HfFeAg6 (P4/mmm)

This crystal was built from HfFePt6 (P4/mmm) by replacing Pt by Ag.

VASP relaxed the cell in PBEsol, with PBE PAW potentials (Fe, Ag, Hf_pv), a 450 eV cutoff, Gaussian smearing of 0.1 eV. A copy was also relaxed with the machine-learned potential PET-OMat-S.

Computing times, on virtual CPUs of a shared Intel Xeon server
Method | k-points | One run
PBEsol (VASP) | 7×7×9 | not given
PET-OMat-S | n/a | under 1 s on 1 CPU
PBEsol+DMFT (w2dynamics) | 8×6×6 | 10 min on 8 CPUs
One run is the wall time to compute the 8-atom cell from scratch, at fixed geometry with those k-points, plus any analysis of its bands, orbitals and charges, which differs between methods. DMFT's k-points and times are for primitive cells, which can have fewer atoms, and one run covers its bands and all the iterations of its loop.

The anisotropy is the energy with the spins across an axis, as a mean over such directions, less that with them along it. Here that axis is the crystal's main axis of symmetry. It is the spin-orbit part alone, with no dipolar or shape energy, for a perfectly ordered crystal at 0 K, from the magnetic force theorem on a finer k-mesh than the one listed (in the first method, 11×11×16). In tests on 17 metals, PBEsol gave the measured sign for 16, but came within a factor of two for only 10. Bulk HfFeAg6 was computed with parallel spins. At its relaxed geometry under PBEsol, one antiparallel start ends about 65 meV per magnetic atom lower, so the moment, gap and stability given are not the ground state's.

The crystal is tetragonal (P4/mmm). Its primitive cell in extended XYZ format, in Å:
8
Lattice="5.7834 0 0 0 5.7834 0 0 0 4.0174" pbc="T T T"
Fe 2.892 2.892 0
Hf 0 0 0
Ag 0 2.892 0
Ag 2.892 0 0
Ag 1.479 1.479 2.009
Ag 4.304 4.304 2.009
Ag 4.304 1.479 2.009
Ag 1.479 4.304 2.009

Formation energy (eV/atom): PBEsol gives 0.281, PET-OMat-S gives 0.256
Spin moment per atom (μB): PBEsol gives 0.35
Volume per atom (Å³): PBEsol gives 16.80, PET-OMat-S gives 17.76
Magnetocrystalline anisotropy (positive for an easy axis), in meV/atom: PBEsol gives −0.065

It has no band gap in PBEsol. r2SCAN-L in the program VASP has no result, as it failed a test of convergence. Dynamical mean-field theory (PBEsol+DMFT in w2dynamics; U = 6.6 eV and J = 0.82 eV on Fe d) describes the paramagnet at 600 K. Such results depend on U and J. The paramagnet is a metal whose carriers scatter off the localised d electrons of Fe, so no mass enhancement is given. It has unscreened d moments of up to 2.8 μB.

At 0 K, PET-OMat-S finds no imaginary vibration in a supercell of 64 atoms. In PBEsol it is unstable against its elements.